Relaxed structures: GaAs

In GaAs, one As atom in 16 was replaced by Ge, Sn or Bi. All runs used one cell of 32 atoms, in which the atoms and the lattice relaxed.

GaAs (P42/mnm), relaxed in HISS:
{"group": "P4_2/mnm", "cell": {"a": 6.89, "c": 3.989}, "sites": [["As", "4f", 0.1823, 0.1823, 0], ["Ga", "4g", 0.176, 0.824, 0]]}

Ge substituting for As in GaAs (P42/mnm), 1 in 16, relaxed in r2SCAN:
{"group": "Imm2", "cell": {"a": 9.749, "b": 16.105, "c": 9.793}, "sites": [["As", "2a", 0, 0, 0.1838], ["As", "2a", 0, 0, 0.8175], ["As", "2b", 0, 0.5, 0.1834], ["As", "4d", 0, 0.2499, 0.1831], ["As", "4d", 0, 0.2502, 0.8159], ["As", "8e", 0.1826, 0.1247, 0.5016], ["As", "8e", 0.1832, 0.3744, 0.4995], ["Ga", "4c", 0.1741, 0.5, 0.9958], ["Ga", "4c", 0.1768, 0, 0.0005], ["Ga", "4d", 0, 0.1252, 0.6782], ["Ga", "4d", 0, 0.1252, 0.325], ["Ga", "4d", 0, 0.3753, 0.3235], ["Ga", "4d", 0, 0.3765, 0.6777], ["Ga", "8e", 0.1759, 0.2503, 0.9993], ["Ge", "2b", 0, 0.5, 0.8144]]}

Ge substituting for As in GaAs (P42/mnm), 1 in 16, relaxed in PBEsol:
{"group": "Imm2", "cell": {"a": 9.749, "b": 16.084, "c": 9.771}, "sites": [["As", "2a", 0, 0, 0.1834], ["As", "2a", 0, 0, 0.8185], ["As", "2b", 0, 0.5, 0.182], ["As", "4d", 0, 0.2498, 0.1825], ["As", "4d", 0, 0.2504, 0.8165], ["As", "8e", 0.1821, 0.1246, 0.5021], ["As", "8e", 0.1825, 0.3743, 0.4994], ["Ga", "4c", 0.1748, 0.5, 0.9952], ["Ga", "4c", 0.1773, 0, 0.0006], ["Ga", "4d", 0, 0.1252, 0.6788], ["Ga", "4d", 0, 0.1252, 0.3251], ["Ga", "4d", 0, 0.3754, 0.3229], ["Ga", "4d", 0, 0.3764, 0.6777], ["Ga", "8e", 0.1764, 0.2503, 0.9992], ["Ge", "2b", 0, 0.5, 0.8149]]}

Sn substituting for As in GaAs (P42/mnm), 1 in 16, relaxed in r2SCAN:
{"group": "Imm2", "cell": {"a": 9.781, "b": 16.186, "c": 9.863}, "sites": [["As", "2a", 0, 0, 0.1841], ["As", "2a", 0, 0, 0.8189], ["As", "2b", 0, 0.5, 0.1861], ["As", "4d", 0, 0.2489, 0.1825], ["As", "4d", 0, 0.2494, 0.8165], ["As", "8e", 0.1808, 0.1254, 0.5044], ["As", "8e", 0.1846, 0.3732, 0.495], ["Ga", "4c", 0.177, 0, 0.0007], ["Ga", "4c", 0.1804, 0.5, 0.0069], ["Ga", "4d", 0, 0.1246, 0.3263], ["Ga", "4d", 0, 0.1251, 0.6811], ["Ga", "4d", 0, 0.3692, 0.6678], ["Ga", "4d", 0, 0.3742, 0.3219], ["Ga", "8e", 0.1751, 0.2509, 0.9988], ["Sn", "2b", 0, 0.5, 0.8109]]}

Sn substituting for As in GaAs (P42/mnm), 1 in 16, relaxed in PBEsol:
{"group": "Imm2", "cell": {"a": 9.766, "b": 16.163, "c": 9.853}, "sites": [["As", "2a", 0, 0, 0.1838], ["As", "2a", 0, 0, 0.8197], ["As", "2b", 0, 0.5, 0.185], ["As", "4d", 0, 0.2488, 0.1821], ["As", "4d", 0, 0.2497, 0.8171], ["As", "8e", 0.1801, 0.1253, 0.5047], ["As", "8e", 0.1841, 0.3732, 0.4948], ["Ga", "4c", 0.1774, 0, 0.001], ["Ga", "4c", 0.1806, 0.5, 0.0063], ["Ga", "4d", 0, 0.1246, 0.3262], ["Ga", "4d", 0, 0.1251, 0.6819], ["Ga", "4d", 0, 0.3692, 0.6678], ["Ga", "4d", 0, 0.3742, 0.3212], ["Ga", "8e", 0.1754, 0.251, 0.9989], ["Sn", "2b", 0, 0.5, 0.811]]}

Bi substituting for As in GaAs (P42/mnm), 1 in 16, relaxed in r2SCAN:
{"group": "Imm2", "cell": {"a": 9.831, "b": 16.147, "c": 9.89}, "sites": [["As", "2a", 0, 0, 0.1845], ["As", "2a", 0, 0, 0.8202], ["As", "2b", 0, 0.5, 0.1848], ["As", "4d", 0, 0.2481, 0.182], ["As", "4d", 0, 0.25, 0.8179], ["As", "8e", 0.18, 0.1259, 0.5061], ["As", "8e", 0.1848, 0.3731, 0.4924], ["Bi", "2b", 0, 0.5, 0.8115], ["Ga", "4c", 0.1764, 0, 0.0013], ["Ga", "4c", 0.1841, 0.5, 0.0122], ["Ga", "4d", 0, 0.1244, 0.3278], ["Ga", "4d", 0, 0.1253, 0.6816], ["Ga", "4d", 0, 0.3654, 0.6609], ["Ga", "4d", 0, 0.3739, 0.3203], ["Ga", "8e", 0.1747, 0.2512, 0.9991]]}

Bi substituting for As in GaAs (P42/mnm), 1 in 16, relaxed in PBEsol:
{"group": "Imm2", "cell": {"a": 9.823, "b": 16.117, "c": 9.881}, "sites": [["As", "2a", 0, 0, 0.1841], ["As", "2a", 0, 0, 0.8211], ["As", "2b", 0, 0.5, 0.1838], ["As", "4d", 0, 0.248, 0.1815], ["As", "4d", 0, 0.2503, 0.8187], ["As", "8e", 0.1792, 0.1259, 0.5064], ["As", "8e", 0.1844, 0.3731, 0.492], ["Bi", "2b", 0, 0.5, 0.8118], ["Ga", "4c", 0.1767, 0, 0.0015], ["Ga", "4c", 0.1845, 0.5, 0.0121], ["Ga", "4d", 0, 0.1243, 0.3278], ["Ga", "4d", 0, 0.1254, 0.6825], ["Ga", "4d", 0, 0.3653, 0.6606], ["Ga", "4d", 0, 0.3739, 0.3197], ["Ga", "8e", 0.1749, 0.2512, 0.9992]]}

Bi substituting for As in GaAs (P42/mnm), 1 in 16, relaxed in HISS:
{"group": "Imm2", "cell": {"a": 9.782, "b": 16.066, "c": 9.842}, "sites": [["As", "2a", 0, 0, 0.1795], ["As", "2a", 0, 0, 0.8162], ["As", "2b", 0, 0.5, 0.8155], ["As", "4d", 0, 0.2484, 0.8185], ["As", "4d", 0, 0.2499, 0.1817], ["As", "8e", 0.1796, 0.1258, 0.4944], ["As", "8e", 0.1842, 0.3732, 0.507], ["Bi", "2b", 0, 0.5, 0.1876], ["Ga", "4c", 0.1768, 0, 0.9988], ["Ga", "4c", 0.1843, 0.5, 0.9879], ["Ga", "4d", 0, 0.1244, 0.673], ["Ga", "4d", 0, 0.1253, 0.3185], ["Ga", "4d", 0, 0.3657, 0.3379], ["Ga", "4d", 0, 0.3739, 0.6797], ["Ga", "8e", 0.1751, 0.2511, 0.0009]]}

Bi substituting for As in GaAs (P42/mnm), 1 in 16, relaxed in HSE06:
{"group": "Imm2", "cell": {"a": 9.862, "b": 16.188, "c": 9.92}, "sites": [["As", "2a", 0, 0, 0.1837], ["As", "2a", 0, 0, 0.8206], ["As", "2b", 0, 0.5, 0.1844], ["As", "4d", 0, 0.2483, 0.1814], ["As", "4d", 0, 0.2499, 0.8185], ["As", "8e", 0.1795, 0.1258, 0.5057], ["As", "8e", 0.1842, 0.3732, 0.4929], ["Bi", "2b", 0, 0.5, 0.8123], ["Ga", "4c", 0.1767, 0, 0.0012], ["Ga", "4c", 0.1841, 0.5, 0.0119], ["Ga", "4d", 0, 0.1244, 0.3273], ["Ga", "4d", 0, 0.1253, 0.6815], ["Ga", "4d", 0, 0.3657, 0.6618], ["Ga", "4d", 0, 0.3739, 0.3204], ["Ga", "8e", 0.175, 0.2511, 0.9992]]}
